Relaxed structures: Ga2Al2TeS3Se2

In Ga2Al2TeS3Se2, every Al atom was replaced by In or Sb. Each began in the structure of Ga2Al2TeS3Se2, and the atoms and the lattice relaxed within its symmetry.

Ga2Al2TeS3Se2 (P1), relaxed in HSE06:
10
Lattice="-2.7993 1.9383 5.7876 -2.8762 1.9345 -5.7108 -5.6768 -3.8748 0.0743" pbc="T T T"
Ga -2.977 1.926 -3.851
Se -7.094 -0.044 -3.767
S -4.397 1.935 -1.955
Al -5.764 0.087 -1.742
S -1.348 -0.039 0.023
S -7.004 0.043 0.057
Ga -5.67 0.01 1.819
Se -4.194 1.978 1.946
Al -2.896 1.846 4.004
Te -6.901 -0.002 4.112

Ga2In2TeS3Se2 (P1), relaxed in PBEsol:
10
Lattice="-2.773 1.9813 5.8884 -2.8899 1.9635 -5.8253 -5.6703 -3.9556 0.0512" pbc="T T T"
Se -7.139 -0.067 -4.015
Ga -3.038 1.951 -3.967
S -4.17 1.962 -1.946
In -5.761 0.014 -1.792
S -1.516 -0.015 0.111
S -7.143 0.03 0.191
Ga -5.679 0.015 1.845
Se -4.214 2.027 1.766
In -2.879 1.949 4.027
Te -6.62 -0.011 4.278

Ga2In2TeS3Se2 (P1), relaxed in r2SCAN:
10
Lattice="-2.8379 2.0006 5.9618 -2.944 1.9809 -5.891 -5.7874 -3.9894 0.0576" pbc="T T T"
Se -7.321 -0.063 -4.004
Ga -3.091 1.972 -4.002
S -4.289 1.982 -2.012
In -5.872 0.024 -1.818
S -1.478 -0.019 0.122
S -7.22 0.034 0.19
Ga -5.793 0.013 1.868
Se -4.346 2.044 1.858
In -2.938 1.957 4.086
Te -6.816 -0.007 4.27

Ga2In2TeS3Se2 (P1), relaxed in HISS:
10
Lattice="-2.8376 1.9932 5.9366 -2.9267 1.9748 -5.8583 -5.7701 -3.9764 0.066" pbc="T T T"
Se -7.311 -0.062 -3.951
Ga -3.072 1.965 -3.977
S -4.301 1.974 -2.024
In -5.845 0.024 -1.802
S -1.447 -0.03 0.111
S -7.175 0.043 0.189
Ga -5.774 0.014 1.872
Se -4.35 2.036 1.887
In -2.922 1.95 4.072
Te -6.818 -0.006 4.248

Ga2Sb2TeS3Se2 (P1), relaxed in PBEsol:
10
Lattice="-3.1839 1.8976 5.2569 -4.1499 2.7864 -5.8888 -6.139 -2.9229 -0.0573" pbc="T T T"
Ga -10.277 -0.103 -4.151
Sb -6.908 0.605 -2.445
S -5.508 2.768 -2.154
Te -4.641 -0.951 -1.569
S -8.102 0.609 -0.34
S -1.367 -0.355 0.046
Ga -6.644 0.969 1.332
Se -5.505 3.119 1.371
Se -4.96 -0.752 1.777
Sb -3.345 1.575 3.202

Ga2Sb2TeS3Se2 (P1), relaxed in r2SCAN:
10
Lattice="-3.2578 1.8936 5.3132 -4.3804 2.7542 -6.0246 -6.4383 -2.9795 -0.1312" pbc="T T T"
Ga -10.78 -0.186 -4.352
Sb -7.205 0.57 -2.528
S -5.802 2.724 -2.296
S -8.359 0.57 -0.417
S -1.33 -0.349 0.039
Ga -6.904 0.923 1.272
Se -5.829 3.08 1.374
Se -5.283 -0.806 1.788
Sb -3.402 1.565 3.258
Te -8.189 0.893 3.596

Ga2Sb2TeS3Se2 (P1), relaxed in HISS:
10
Lattice="-3.298 1.8631 5.2509 -4.5088 2.7066 -5.9978 -6.6176 -2.9952 -0.1678" pbc="T T T"
Ga -11.066 -0.245 -4.38
Sb -7.357 0.537 -2.568
S -6 2.663 -2.336
S -8.482 0.533 -0.474
S -1.291 -0.346 0.027
Ga -7.044 0.875 1.212
Se -6.021 3.018 1.405
Se -5.478 -0.836 1.797
Sb -3.429 1.532 3.203
Te -8.434 0.825 3.477

Ga2Sb2TeS3Se2 (P1), held on the lattice of Ga2Al2TeS3Se2, relaxed in HSE06:
10
Lattice="-2.7989 1.9374 5.7876 -2.876 1.9349 -5.7114 -5.677 -3.8753 0.0746" pbc="T T T"
Ga -2.89 1.952 -4.175
Se -6.988 -0.126 -3.665
S -4.048 2.219 -2.213
Te -3.888 -1.601 -1.217
Sb -6.033 0.547 -0.967
S -1.224 -0.146 -0.353
S -7.353 -0.718 0.686
Se -4.563 1.636 1.162
Ga -5.74 -0.203 2.163
Sb -8.395 -1.638 3.51

Ga2Sb2TeS3Se2 (P1), held on the lattice of Ga2Al2TeS3Se2, relaxed in PBEsol:
10
Lattice="-2.7238 1.9217 5.7251 -2.8234 1.9166 -5.6608 -5.549 -3.8409 0.061" pbc="T T T"
Ga -2.81 1.91 -4.124
Se -6.753 -0.137 -3.69
S -3.917 2.198 -2.137
Te -3.796 -1.556 -1.197
Sb -5.985 0.628 -0.998
S -1.252 -0.165 -0.317
S -7.232 -0.76 0.677
Se -4.416 1.61 1.11
Ga -5.597 -0.22 2.125
Sb -8.224 -1.601 3.423

Ga2Sb2TeS3Se2 (P1), held on the lattice of Ga2Al2TeS3Se2, relaxed in r2SCAN:
10
Lattice="-2.7769 1.9365 5.7782 -2.8651 1.932 -5.7071 -5.6431 -3.8701 0.0682" pbc="T T T"
Ga -2.854 1.925 -4.152
Se -6.939 -0.107 -3.696
S -3.973 2.185 -2.178
Te -3.859 -1.591 -1.235
Sb -6.024 0.54 -1.016
S -1.235 -0.097 -0.307
S -7.347 -0.7 0.666
Se -4.523 1.633 1.156
Ga -5.728 -0.19 2.13
Sb -8.344 -1.671 3.517

Ga2Sb2TeS3Se2 (P1), held on the lattice of Ga2Al2TeS3Se2, relaxed in HISS:
10
Lattice="-2.7691 1.9285 5.7559 -2.8525 1.9257 -5.6834 -5.6244 -3.8584 0.0707" pbc="T T T"
Ga -2.861 1.939 -4.145
Se -6.916 -0.147 -3.664
S -4.007 2.233 -2.2
Te -3.851 -1.596 -1.243
Sb -5.988 0.553 -0.952
S -1.218 -0.12 -0.328
S -7.281 -0.714 0.669
Se -4.531 1.615 1.14
Ga -5.668 -0.23 2.134
Sb -8.327 -1.626 3.515
